Relaxed structures: Al4N2PAs

In Al4N2PAs, a fraction x of the As atoms was replaced by Sb. Every composition used one cell of 16 atoms with 2 of these sites, and the atoms and the lattice relaxed.

Al4N2PAs (Cm), relaxed in r2SCAN (VASP):
{"group": "Cm", "cell": {"a": 6.049, "b": 3.482, "c": 11.904, "beta": 99.68}, "sites": [["Al", "2a", 0.2551, 0, 0.765], ["Al", "2a", 0.2584, 0.5, 0.2745], ["Al", "2a", 0.4896, 0.5, 0.9702], ["Al", "2a", 0.493, 0, 0.4796], ["As", "2a", 0.1897, 0.5, 0.068], ["N", "2a", 0.4364, 0.5, 0.8094], ["N", "2a", 0.4392, 0, 0.3178], ["P", "2a", 0.1886, 0, 0.5656]]}

Al4N2PAs (Cm), relaxed in PBEsol (VASP):
{"group": "Cm", "cell": {"a": 5.992, "b": 3.468, "c": 12.003, "beta": 99.65}, "sites": [["Al", "2a", 0.2547, 0, 0.7642], ["Al", "2a", 0.2591, 0.5, 0.2777], ["Al", "2a", 0.4893, 0.5, 0.9669], ["Al", "2a", 0.4931, 0, 0.4791], ["As", "2a", 0.1899, 0.5, 0.0703], ["N", "2a", 0.4359, 0.5, 0.8077], ["N", "2a", 0.4392, 0, 0.3176], ["P", "2a", 0.1888, 0, 0.5665]]}

Al8N4P2SbAs (Pm), relaxed in PBEsol (VASP):
{"group": "Pm", "cell": {"a": 5.875, "b": 3.303, "c": 12.789, "beta": 98.61}, "sites": [["Al", "1a", 0.0527, 0, 0.9452], ["Al", "1a", 0.2558, 0, 0.7627], ["Al", "1a", 0.4876, 0, 0.4807], ["Al", "1a", 0.7556, 0, 0.2872], ["Al", "1b", 0.2577, 0.5, 0.2896], ["Al", "1b", 0.4216, 0.5, 0.9402], ["Al", "1b", 0.7492, 0.5, 0.758], ["Al", "1b", 0.9899, 0.5, 0.4802], ["As", "1b", 0.199, 0.5, 0.0953], ["N", "1a", 0.4397, 0, 0.3296], ["N", "1a", 0.9227, 0, 0.7973], ["N", "1b", 0.4392, 0.5, 0.7924], ["N", "1b", 0.9363, 0.5, 0.3292], ["P", "1a", 0.1889, 0, 0.5722], ["P", "1b", 0.6907, 0.5, 0.5703], ["Sb", "1a", 0.7136, 0, 0.0698]]}

Al4N2PSb (Cm), relaxed in r2SCAN (VASP) (doubtful: the cells may differ in a second way, such as a distortion that only some of them made, so their differences needn't come from the stated change):
{"group": "Cm", "cell": {"a": 5.635, "b": 3.228, "c": 14.078, "beta": 90.13}, "sites": [["Al", "2a", 0.0098, 0.5, 0.5163], ["Al", "2a", 0.1774, 0, 0.2595], ["Al", "2a", 0.3434, 0.5, 0.6926], ["Al", "2a", 0.3439, 0.5, 0.0888], ["N", "2a", 0.0104, 0.5, 0.6503], ["N", "2a", 0.3447, 0.5, 0.2279], ["P", "2a", 0.1776, 0, 0.4306], ["Sb", "2a", 0.3428, 0.5, 0.8842]]}

Al4N2PSb (Cm), relaxed in PBEsol (VASP) (doubtful: the cells may differ in a second way, such as a distortion that only some of them made, so their differences needn't come from the stated change):
{"group": "Cm", "cell": {"a": 5.591, "b": 3.208, "c": 14.147, "beta": 90.1}, "sites": [["Al", "2a", 0.01, 0.5, 0.5183], ["Al", "2a", 0.1773, 0, 0.2582], ["Al", "2a", 0.3434, 0.5, 0.6943], ["Al", "2a", 0.3439, 0.5, 0.0873], ["N", "2a", 0.0104, 0.5, 0.6515], ["N", "2a", 0.3446, 0.5, 0.2266], ["P", "2a", 0.1776, 0, 0.4289], ["Sb", "2a", 0.3428, 0.5, 0.885]]}
